Relaxed structures: In4Ga2P3As3

Hydrostatic pressure was applied to In4Ga2P3As3. The atoms and the lattice relaxed at each pressure.

In4Ga2P3As3 (P3m1), relaxed in HSE06 (our DFT code):
{"group": "P3m1", "cell": {"a": 4.143, "c": 20.373}, "sites": [["As", "1b", "1/3", "2/3", 0.0002], ["As", "1b", "1/3", "2/3", 0.4962], ["As", "1c", "2/3", "1/3", 0.6742], ["Ga", "1a", 0, 0, 0.2084], ["Ga", "1a", 0, 0, 0.7124], ["In", "1b", "1/3", "2/3", 0.3671], ["In", "1b", "1/3", "2/3", 0.8711], ["In", "1c", "2/3", "1/3", 0.0486], ["In", "1c", "2/3", "1/3", 0.5446], ["P", "1a", 0, 0, 0.3246], ["P", "1a", 0, 0, 0.8286], ["P", "1c", "2/3", "1/3", 0.1741]]}

In4Ga2P3As3 (P3m1), at 1 GPa, relaxed in HSE06 (our DFT code):
{"group": "P3m1", "cell": {"a": 4.122, "c": 20.282}, "sites": [["As", "1b", "1/3", "2/3", 0.0001], ["As", "1b", "1/3", "2/3", 0.4961], ["As", "1c", "2/3", "1/3", 0.6742], ["Ga", "1a", 0, 0, 0.2083], ["Ga", "1a", 0, 0, 0.7123], ["In", "1b", "1/3", "2/3", 0.3671], ["In", "1b", "1/3", "2/3", 0.8711], ["In", "1c", "2/3", "1/3", 0.0487], ["In", "1c", "2/3", "1/3", 0.5447], ["P", "1a", 0, 0, 0.3246], ["P", "1a", 0, 0, 0.8285], ["P", "1c", "2/3", "1/3", 0.1742]]}

In4Ga2P3As3 (P3m1), at 1 GPa, relaxed in PBEsol (our DFT code):
{"group": "P3m1", "cell": {"a": 4.107, "c": 20.174}, "sites": [["As", "1b", "1/3", "2/3", 0.0001], ["As", "1b", "1/3", "2/3", 0.4959], ["As", "1c", "2/3", "1/3", 0.6745], ["Ga", "1a", 0, 0, 0.208], ["Ga", "1a", 0, 0, 0.7122], ["In", "1b", "1/3", "2/3", 0.3668], ["In", "1b", "1/3", "2/3", 0.8711], ["In", "1c", "2/3", "1/3", 0.0491], ["In", "1c", "2/3", "1/3", 0.5449], ["P", "1a", 0, 0, 0.3243], ["P", "1a", 0, 0, 0.8284], ["P", "1c", "2/3", "1/3", 0.1747]]}

In4Ga2P3As3 (P3m1), at 1 GPa, relaxed in r2SCAN (our DFT code):
{"group": "P3m1", "cell": {"a": 4.121, "c": 20.263}, "sites": [["As", "1b", "1/3", "2/3", 0], ["As", "1b", "1/3", "2/3", 0.4961], ["As", "1c", "2/3", "1/3", 0.6744], ["Ga", "1a", 0, 0, 0.2083], ["Ga", "1a", 0, 0, 0.7123], ["In", "1b", "1/3", "2/3", 0.3671], ["In", "1b", "1/3", "2/3", 0.8711], ["In", "1c", "2/3", "1/3", 0.0488], ["In", "1c", "2/3", "1/3", 0.5449], ["P", "1a", 0, 0, 0.3243], ["P", "1a", 0, 0, 0.8282], ["P", "1c", "2/3", "1/3", 0.1745]]}

In4Ga2P3As3 (P3m1), at 2 GPa, relaxed in HSE06 (our DFT code):
{"group": "P3m1", "cell": {"a": 4.103, "c": 20.196}, "sites": [["As", "1b", "1/3", "2/3", 0], ["As", "1b", "1/3", "2/3", 0.496], ["As", "1c", "2/3", "1/3", 0.6742], ["Ga", "1a", 0, 0, 0.2082], ["Ga", "1a", 0, 0, 0.7122], ["In", "1b", "1/3", "2/3", 0.3671], ["In", "1b", "1/3", "2/3", 0.8711], ["In", "1c", "2/3", "1/3", 0.0489], ["In", "1c", "2/3", "1/3", 0.5448], ["P", "1a", 0, 0, 0.3245], ["P", "1a", 0, 0, 0.8285], ["P", "1c", "2/3", "1/3", 0.1743]]}

In4Ga2P3As3 (P3m1), at 2 GPa, relaxed in PBEsol (our DFT code):
{"group": "P3m1", "cell": {"a": 4.087, "c": 20.088}, "sites": [["As", "1b", "1/3", "2/3", 0.0001], ["As", "1b", "1/3", "2/3", 0.4959], ["As", "1c", "2/3", "1/3", 0.6745], ["Ga", "1a", 0, 0, 0.2079], ["Ga", "1a", 0, 0, 0.7121], ["In", "1b", "1/3", "2/3", 0.3668], ["In", "1b", "1/3", "2/3", 0.8711], ["In", "1c", "2/3", "1/3", 0.0493], ["In", "1c", "2/3", "1/3", 0.545], ["P", "1a", 0, 0, 0.3242], ["P", "1a", 0, 0, 0.8283], ["P", "1c", "2/3", "1/3", 0.1748]]}

In4Ga2P3As3 (P3m1), at 2 GPa, relaxed in r2SCAN (our DFT code):
{"group": "P3m1", "cell": {"a": 4.102, "c": 20.179}, "sites": [["As", "1b", "1/3", "2/3", 0.496], ["As", "1b", "1/3", "2/3", 0], ["As", "1c", "2/3", "1/3", 0.6745], ["Ga", "1a", 0, 0, 0.2082], ["Ga", "1a", 0, 0, 0.7122], ["In", "1b", "1/3", "2/3", 0.3671], ["In", "1b", "1/3", "2/3", 0.8711], ["In", "1c", "2/3", "1/3", 0.049], ["In", "1c", "2/3", "1/3", 0.545], ["P", "1a", 0, 0, 0.3243], ["P", "1a", 0, 0, 0.8281], ["P", "1c", "2/3", "1/3", 0.1746]]}

In4Ga2P3As3 (P3m1), at 3 GPa, relaxed in HSE06 (our DFT code):
{"group": "P3m1", "cell": {"a": 4.085, "c": 20.116}, "sites": [["As", "1b", "1/3", "2/3", 0.496], ["As", "1b", "1/3", "2/3", 0], ["As", "1c", "2/3", "1/3", 0.6743], ["Ga", "1a", 0, 0, 0.2081], ["Ga", "1a", 0, 0, 0.7122], ["In", "1b", "1/3", "2/3", 0.3671], ["In", "1b", "1/3", "2/3", 0.8712], ["In", "1c", "2/3", "1/3", 0.049], ["In", "1c", "2/3", "1/3", 0.5449], ["P", "1a", 0, 0, 0.3244], ["P", "1a", 0, 0, 0.8284], ["P", "1c", "2/3", "1/3", 0.1744]]}

In4Ga2P3As3 (P3m1), at 3 GPa, relaxed in PBEsol (our DFT code):
{"group": "P3m1", "cell": {"a": 4.068, "c": 20.007}, "sites": [["As", "1b", "1/3", "2/3", 0.4958], ["As", "1b", "1/3", "2/3", 0], ["As", "1c", "2/3", "1/3", 0.6746], ["Ga", "1a", 0, 0, 0.2078], ["Ga", "1a", 0, 0, 0.712], ["In", "1b", "1/3", "2/3", 0.3669], ["In", "1b", "1/3", "2/3", 0.8711], ["In", "1c", "2/3", "1/3", 0.0494], ["In", "1c", "2/3", "1/3", 0.5451], ["P", "1a", 0, 0, 0.3241], ["P", "1a", 0, 0, 0.8283], ["P", "1c", "2/3", "1/3", 0.175]]}

In4Ga2P3As3 (P3m1), at 3 GPa, relaxed in r2SCAN (our DFT code):
{"group": "P3m1", "cell": {"a": 4.084, "c": 20.099}, "sites": [["As", "1b", "1/3", "2/3", 0.4959], ["As", "1b", "1/3", "2/3", 0.9999], ["As", "1c", "2/3", "1/3", 0.6745], ["Ga", "1a", 0, 0, 0.2081], ["Ga", "1a", 0, 0, 0.7121], ["In", "1b", "1/3", "2/3", 0.3671], ["In", "1b", "1/3", "2/3", 0.8711], ["In", "1c", "2/3", "1/3", 0.0491], ["In", "1c", "2/3", "1/3", 0.5451], ["P", "1a", 0, 0, 0.3242], ["P", "1a", 0, 0, 0.8281], ["P", "1c", "2/3", "1/3", 0.1747]]}

In4Ga2P3As3 (P3m1), at 4 GPa, relaxed in HSE06 (our DFT code):
{"group": "P3m1", "cell": {"a": 4.068, "c": 20.041}, "sites": [["As", "1b", "1/3", "2/3", 0.4959], ["As", "1b", "1/3", "2/3", 0.9999], ["As", "1c", "2/3", "1/3", 0.6743], ["Ga", "1a", 0, 0, 0.208], ["Ga", "1a", 0, 0, 0.7121], ["In", "1b", "1/3", "2/3", 0.3671], ["In", "1b", "1/3", "2/3", 0.8712], ["In", "1c", "2/3", "1/3", 0.0491], ["In", "1c", "2/3", "1/3", 0.545], ["P", "1a", 0, 0, 0.3244], ["P", "1a", 0, 0, 0.8284], ["P", "1c", "2/3", "1/3", 0.1745]]}

In4Ga2P3As3 (P3m1), at 4 GPa, relaxed in PBEsol (our DFT code):
{"group": "P3m1", "cell": {"a": 4.051, "c": 19.932}, "sites": [["As", "1b", "1/3", "2/3", 0.4957], ["As", "1b", "1/3", "2/3", 0.9999], ["As", "1c", "2/3", "1/3", 0.6746], ["Ga", "1a", 0, 0, 0.2077], ["Ga", "1a", 0, 0, 0.712], ["In", "1b", "1/3", "2/3", 0.3669], ["In", "1b", "1/3", "2/3", 0.8711], ["In", "1c", "2/3", "1/3", 0.0495], ["In", "1c", "2/3", "1/3", 0.5452], ["P", "1a", 0, 0, 0.324], ["P", "1a", 0, 0, 0.8282], ["P", "1c", "2/3", "1/3", 0.1751]]}

In4Ga2P3As3 (P3m1), at 4 GPa, relaxed in LDA (CP2K):
{"group": "P3m1", "cell": {"a": 4.028, "c": 19.824}, "sites": [["As", "1b", "1/3", "2/3", 0], ["As", "1b", "1/3", "2/3", 0.4958], ["As", "1c", "2/3", "1/3", 0.6746], ["Ga", "1a", 0, 0, 0.2077], ["Ga", "1a", 0, 0, 0.7119], ["In", "1b", "1/3", "2/3", 0.3669], ["In", "1b", "1/3", "2/3", 0.8712], ["In", "1c", "2/3", "1/3", 0.0495], ["In", "1c", "2/3", "1/3", 0.5452], ["P", "1a", 0, 0, 0.324], ["P", "1a", 0, 0, 0.8281], ["P", "1c", "2/3", "1/3", 0.1751]]}
